Crystal record: Mn2FeGaO5 (P63/mmc)

The starting structure is that of Zn2InGaO5 (P63/mmc), with In replaced by Fe, and Zn replaced by Mn.

VASP relaxed the atoms and the lattice in PBE+U, with PBE PAW potentials (O, Mn_pv, Fe_pv, Ga_d), a 520 eV cutoff, Gaussian smearing of 0.05 eV, U = 3.9 eV on Mn d, U = 5.3 eV on Fe d and 8×8×1 k-points along the computed cell's own vectors. r2SCAN was run once at that geometry, with no U, from the same starting spins. The spins are collinear and spin–orbit coupling is left out, so no moment has an orbital part. An atom's moment is the part within a sphere round it, so the atoms' moments needn't add up to the cell's. In a test, such moments on V to Ni lay typically 0.2 to 0.4 μB from measured ordered moments. In a test, a search of spin orders like the one below ended with antiparallel spins for three in four known antiferromagnets, and with parallel ones for seven in eight ferromagnets.

Computing times, on virtual CPUs of a shared server
Method | k-points | Work | Runs | Total CPU time
PBE+U (VASP) | 8×8×1 | 1 cell of 18 atoms, relaxed | 8 | 81 min
r2SCAN (VASP) | 8×8×1 | 1 cell of 18 atoms, fixed geometry | 1 | 26 min
A total includes any relaxation, mostly from another method's geometry, and further runs for band edges, spin states, other properties or references, whose cells and meshes can differ.

The PBE+U formation energy is against the pure elements, each relaxed by the same method but with no U on Mn or Fe. It includes the fitted corrections of Wang et al. (2021) that the Materials Project uses: −0.687 eV for each O, −1.668 eV for each Mn and −2.256 eV for each Fe. In a test on known compounds, such values lay typically 0.05 eV per atom from measured enthalpies, and over 0.18 in one case of ten. It doesn't show whether the crystal is stable against other compounds.

Net spin moment of the 18-atom cell: PBE+U gives 0.00 μB, r2SCAN gives 0.00 μB
Formation energy: PBE+U gives −1.918 eV/atom
Volume: PBE+U gives 12.17 Å³ per atom

In PBE+U the state given has antiparallel spins that cancel, and a gap at the computed k-points. Its spins started with sizes of 5 μB on Mn and 5 μB on Fe. The crystal was first relaxed from a start with parallel spins, and two other patterns of signs were then tried at that geometry. The lower lay 69 meV per atom of Fe or Mn below the first state, so it was relaxed in its turn and is the one given. The first had parallel spins, with a net moment of 30.00 μB for this cell. An order that wasn't tried may lie lower. The relaxation kept the symmetry of the atoms and their starting spins. Any distortions of under 0.02 Å were then averaged out.

The crystal is hexagonal (P63/mmc). Its 18-atom cell in fractional coordinates:
a, b, c = 3.312, 3.312, 23.073 Å; α, β, γ = 90°, 90°, 120°
O 0.3333 0.6667 0.5421
O 0 0 0.6634
O 0.3333 0.6667 0.75
O 0 0 0.8366
O 0.3333 0.6667 0.9579
O 0.6667 0.3333 0.0421
O 0 0 0.1634
O 0.6667 0.3333 0.25
O 0 0 0.3366
O 0.6667 0.3333 0.4579
Mn 0.3333 0.6667 0.6306
Mn 0.3333 0.6667 0.8694
Mn 0.6667 0.3333 0.1306
Mn 0.6667 0.3333 0.3694
Fe 0 0 0.5
Fe 0 0 0
Ga 0 0 0.75
Ga 0 0 0.25

Spin moments in μB, in the same order of atoms:
PBE+U: −0.22 0.08 0.00 −0.08 0.22 0.22 −0.08 0.00 0.08 −0.22 4.54 −4.54 −4.54 4.54 −4.26 4.26 0.00 0.00
r2SCAN: −0.25 0.13 0.00 −0.13 0.25 0.25 −0.13 0.00 0.13 −0.25 4.40 −4.40 −4.40 4.40 −4.08 4.08 0.00 0.00